Crystal record: GdYO4 (C2/m)

This crystal was derived from LuYO4 (Cm) by replacing Lu by Gd, then rearranging the Y and Gd atoms into a pattern of space group C2/m.

Method
Structure relaxed by PBEsol in the program VASP. Also run on that structure: the hybrid HSE06 (VASP). Relaxed separately: the machine-learned potential MACE-MPA-0.

Computing times, on virtual CPUs of a shared Intel Xeon server
Method | k-points | One run
PBEsol (VASP) | 7×4×7 | 11 min on 16 CPUs
r2SCAN (VASP) | 7×4×7 | 37 min on 8 CPUs
TASK (VASP) | 7×4×7 | 37 min on 8 CPUs
HSE06 (VASP) | 4×3×4 | 65 min on 16 CPUs
MACE-MPA-0 | n/a | under 1 s on 1 CPU
One run is the wall time to compute the 12-atom cell from scratch, at fixed geometry with those k-points, plus any analysis of its bands, orbitals and charges, which differs between methods.

PBEsol: Without U the 4f levels lie too near the Fermi level. HSE06: An open 4f shell can settle in one of several states. The spins were started parallel, and another order may lie lower.

Structure
The crystal is monoclinic (C2/m). Its primitive cell in extended XYZ format, in Å:
12
Lattice="0 3.8135 0 -6.5937 0 0.0977 2.6048 -1.9068 6.1158" pbc="T T T"
O -0.658 0 3.875
O -3.909 1.907 3.913
O -2.831 0 5.684
O 0.512 1.907 5.625
O -4.042 0 1.354
O -0.777 1.907 1.251
O -5.303 0 2.128
O -1.974 1.907 2.134
Y -2.821 0 3.392
Y -3.918 1.907 6.206
Gd 0.464 1.907 3.312
Gd -3.215 1.907 0.073

Gd has 8 O at 2.28 to 2.71 Å; Y has 8 O at 2.22 to 2.78 Å.

Properties
Band gap (eV): PBEsol gives 2.78, HSE06 gives 5.51
Formation energy (eV/atom): PBEsol gives −3.068, MACE-MPA-0 gives −3.091
Spin moment per atom (μB): PBEsol gives 1.17, HSE06 gives 1.17
Volume per atom (Å³): PBEsol gives 12.90, MACE-MPA-0 gives 13.52
Bulk modulus (GPa): MACE-MPA-0 gives 150

In PBEsol the valence edge is mainly O p; the conduction edge is mainly Gd f and O p.

Stability
At 0 K, MACE-MPA-0 finds no imaginary vibration in a supercell of 48 atoms.